Relaxed structures: Ru7Co

Biaxial strain was applied to Ru7Co in the (001) plane. Positive strain is tensile. The atoms and the rest of the lattice relaxed, so that the only stress is the imposed one.

Ru7Co (Fm-3m), relaxed in LDA (VASP):
{"group": "Fm-3m", "cell": {"a": 7.426}, "sites": [["Co", "4a", 0, 0, 0], ["Ru", "4b", 0, 0, 0.5], ["Ru", "24d", 0, 0.25, 0.25]]}

Ru7Co (Fm-3m), relaxed in HSE12 (our DFT code):
{"group": "Fm-3m", "cell": {"a": 7.429}, "sites": [["Co", "4a", 0, 0, 0], ["Ru", "4b", 0, 0, 0.5], ["Ru", "24d", 0, 0.25, 0.25]]}

Ru7Co (Fm-3m), -1.6% biaxial strain in the (001) plane, relaxed in r2SCAN (our DFT code):
{"group": "I4/mmm", "cell": {"a": 5.216, "c": 7.606}, "sites": [["Co", "2a", 0, 0, 0], ["Ru", "2b", 0, 0, 0.5], ["Ru", "4c", 0, 0.5, 0], ["Ru", "8f", 0.25, 0.25, 0.25]]}

Ru7Co (Fm-3m), -1.6% biaxial strain in the (001) plane, relaxed in PBEsol (our DFT code):
{"group": "I4/mmm", "cell": {"a": 5.195, "c": 7.575}, "sites": [["Co", "2a", 0, 0, 0], ["Ru", "2b", 0, 0, 0.5], ["Ru", "4c", 0, 0.5, 0], ["Ru", "8f", 0.25, 0.25, 0.25]]}

Ru7Co (Fm-3m), -1.6% biaxial strain in the (001) plane, relaxed in LDA (VASP):
{"group": "I4/mmm", "cell": {"a": 5.167, "c": 7.537}, "sites": [["Co", "2a", 0, 0, 0], ["Ru", "2b", 0, 0, 0.5], ["Ru", "4c", 0, 0.5, 0], ["Ru", "8f", 0.25, 0.25, 0.25]]}

Ru7Co (Fm-3m), -1.6% biaxial strain in the (001) plane, relaxed in HSE06 (our DFT code):
{"group": "I4/mmm", "cell": {"a": 5.18, "c": 7.546}, "sites": [["Co", "2a", 0, 0, 0], ["Ru", "2b", 0, 0, 0.5], ["Ru", "4c", 0, 0.5, 0], ["Ru", "8f", 0.25, 0.25, 0.25]]}

Ru7Co (Fm-3m), -1.6% biaxial strain in the (001) plane, relaxed in HSE12 (our DFT code):
{"group": "I4/mmm", "cell": {"a": 5.169, "c": 7.53}, "sites": [["Co", "2a", 0, 0, 0], ["Ru", "2b", 0, 0, 0.5], ["Ru", "4c", 0, 0.5, 0], ["Ru", "8f", 0.25, 0.25, 0.25]]}

Ru7Co (Fm-3m), -0.8% biaxial strain in the (001) plane, relaxed in r2SCAN (our DFT code):
{"group": "I4/mmm", "cell": {"a": 5.259, "c": 7.55}, "sites": [["Co", "2a", 0, 0, 0], ["Ru", "2b", 0, 0, 0.5], ["Ru", "4c", 0, 0.5, 0], ["Ru", "8f", 0.25, 0.25, 0.25]]}

Ru7Co (Fm-3m), -0.8% biaxial strain in the (001) plane, relaxed in PBEsol (our DFT code):
{"group": "I4/mmm", "cell": {"a": 5.237, "c": 7.519}, "sites": [["Co", "2a", 0, 0, 0], ["Ru", "2b", 0, 0, 0.5], ["Ru", "4c", 0, 0.5, 0], ["Ru", "8f", 0.25, 0.25, 0.25]]}

Ru7Co (Fm-3m), -0.8% biaxial strain in the (001) plane, relaxed in LDA (VASP):
{"group": "I4/mmm", "cell": {"a": 5.209, "c": 7.48}, "sites": [["Co", "2a", 0, 0, 0], ["Ru", "2b", 0, 0, 0.5], ["Ru", "4c", 0, 0.5, 0], ["Ru", "8f", 0.25, 0.25, 0.25]]}

Ru7Co (Fm-3m), -0.8% biaxial strain in the (001) plane, relaxed in HSE06 (our DFT code):
{"group": "I4/mmm", "cell": {"a": 5.223, "c": 7.494}, "sites": [["Co", "2a", 0, 0, 0], ["Ru", "2b", 0, 0, 0.5], ["Ru", "4c", 0, 0.5, 0], ["Ru", "8f", 0.25, 0.25, 0.25]]}

Ru7Co (Fm-3m), -0.8% biaxial strain in the (001) plane, relaxed in HSE12 (our DFT code):
{"group": "I4/mmm", "cell": {"a": 5.211, "c": 7.479}, "sites": [["Co", "2a", 0, 0, 0], ["Ru", "2b", 0, 0, 0.5], ["Ru", "4c", 0, 0.5, 0], ["Ru", "8f", 0.25, 0.25, 0.25]]}

Ru7Co (Fm-3m), +0.8% biaxial strain in the (001) plane, relaxed in r2SCAN (our DFT code):
{"group": "I4/mmm", "cell": {"a": 5.343, "c": 7.445}, "sites": [["Co", "2a", 0, 0, 0], ["Ru", "2b", 0, 0, 0.5], ["Ru", "4c", 0, 0.5, 0], ["Ru", "8f", 0.25, 0.25, 0.25]]}

Ru7Co (Fm-3m), +0.8% biaxial strain in the (001) plane, relaxed in PBEsol (our DFT code):
{"group": "I4/mmm", "cell": {"a": 5.321, "c": 7.414}, "sites": [["Co", "2a", 0, 0, 0], ["Ru", "2b", 0, 0, 0.5], ["Ru", "4c", 0, 0.5, 0], ["Ru", "8f", 0.25, 0.25, 0.25]]}

Ru7Co (Fm-3m), +0.8% biaxial strain in the (001) plane, relaxed in LDA (VASP):
{"group": "I4/mmm", "cell": {"a": 5.293, "c": 7.373}, "sites": [["Co", "2a", 0, 0, 0], ["Ru", "2b", 0, 0, 0.5], ["Ru", "4c", 0, 0.5, 0], ["Ru", "8f", 0.25, 0.25, 0.25]]}

Ru7Co (Fm-3m), +0.8% biaxial strain in the (001) plane, relaxed in HSE06 (our DFT code):
{"group": "I4/mmm", "cell": {"a": 5.307, "c": 7.397}, "sites": [["Co", "2a", 0, 0, 0], ["Ru", "2b", 0, 0, 0.5], ["Ru", "4c", 0, 0.5, 0], ["Ru", "8f", 0.25, 0.25, 0.25]]}

Ru7Co (Fm-3m), +0.8% biaxial strain in the (001) plane, relaxed in HSE12 (our DFT code):
{"group": "I4/mmm", "cell": {"a": 5.295, "c": 7.38}, "sites": [["Co", "2a", 0, 0, 0], ["Ru", "2b", 0, 0, 0.5], ["Ru", "4c", 0, 0.5, 0], ["Ru", "8f", 0.25, 0.25, 0.25]]}

Ru7Co (Fm-3m), +1.6% biaxial strain in the (001) plane, relaxed in r2SCAN (our DFT code):
{"group": "I4/mmm", "cell": {"a": 5.386, "c": 7.395}, "sites": [["Co", "2a", 0, 0, 0], ["Ru", "2b", 0, 0, 0.5], ["Ru", "4c", 0, 0.5, 0], ["Ru", "8f", 0.25, 0.25, 0.25]]}

Ru7Co (Fm-3m), +1.6% biaxial strain in the (001) plane, relaxed in PBEsol (our DFT code):
{"group": "I4/mmm", "cell": {"a": 5.363, "c": 7.363}, "sites": [["Co", "2a", 0, 0, 0], ["Ru", "2b", 0, 0, 0.5], ["Ru", "4c", 0, 0.5, 0], ["Ru", "8f", 0.25, 0.25, 0.25]]}

Ru7Co (Fm-3m), +1.6% biaxial strain in the (001) plane, relaxed in LDA (VASP):
{"group": "I4/mmm", "cell": {"a": 5.335, "c": 7.322}, "sites": [["Co", "2a", 0, 0, 0], ["Ru", "2b", 0, 0, 0.5], ["Ru", "4c", 0, 0.5, 0], ["Ru", "8f", 0.25, 0.25, 0.25]]}

Ru7Co (Fm-3m), +1.6% biaxial strain in the (001) plane, relaxed in HSE06 (our DFT code):
{"group": "I4/mmm", "cell": {"a": 5.349, "c": 7.349}, "sites": [["Co", "2a", 0, 0, 0], ["Ru", "2b", 0, 0, 0.5], ["Ru", "4c", 0, 0.5, 0], ["Ru", "8f", 0.25, 0.25, 0.25]]}

Ru7Co (Fm-3m), +1.6% biaxial strain in the (001) plane, relaxed in HSE12 (our DFT code):
{"group": "I4/mmm", "cell": {"a": 5.337, "c": 7.331}, "sites": [["Co", "2a", 0, 0, 0], ["Ru", "2b", 0, 0, 0.5], ["Ru", "4c", 0, 0.5, 0], ["Ru", "8f", 0.25, 0.25, 0.25]]}

Ru7Co (Fm-3m), +1.6% biaxial strain in the (001) plane, other dimensions held, relaxed in r2SCAN (our DFT code):
{"group": "I4/mmm", "cell": {"a": 5.386, "c": 7.497}, "sites": [["Co", "2a", 0, 0, 0], ["Ru", "2b", 0, 0, 0.5], ["Ru", "4c", 0, 0.5, 0], ["Ru", "8f", 0.25, 0.25, 0.25]]}

Ru7Co (Fm-3m), +1.6% biaxial strain in the (001) plane, other dimensions held, relaxed in PBEsol (our DFT code):
{"group": "I4/mmm", "cell": {"a": 5.363, "c": 7.466}, "sites": [["Co", "2a", 0, 0, 0], ["Ru", "2b", 0, 0, 0.5], ["Ru", "4c", 0, 0.5, 0], ["Ru", "8f", 0.25, 0.25, 0.25]]}

Ru7Co (Fm-3m), +1.6% biaxial strain in the (001) plane, other dimensions held, relaxed in LDA (VASP):
{"group": "I4/mmm", "cell": {"a": 5.335, "c": 7.426}, "sites": [["Co", "2a", 0, 0, 0], ["Ru", "2b", 0, 0, 0.5], ["Ru", "4c", 0, 0.5, 0], ["Ru", "8f", 0.25, 0.25, 0.25]]}

Ru7Co (Fm-3m), +1.6% biaxial strain in the (001) plane, other dimensions held, relaxed in HSE06 (our DFT code):
{"group": "I4/mmm", "cell": {"a": 5.349, "c": 7.445}, "sites": [["Co", "2a", 0, 0, 0], ["Ru", "2b", 0, 0, 0.5], ["Ru", "4c", 0, 0.5, 0], ["Ru", "8f", 0.25, 0.25, 0.25]]}

Ru7Co (Fm-3m), +1.6% biaxial strain in the (001) plane, other dimensions held, relaxed in HSE12 (our DFT code):
{"group": "I4/mmm", "cell": {"a": 5.337, "c": 7.429}, "sites": [["Co", "2a", 0, 0, 0], ["Ru", "2b", 0, 0, 0.5], ["Ru", "4c", 0, 0.5, 0], ["Ru", "8f", 0.25, 0.25, 0.25]]}
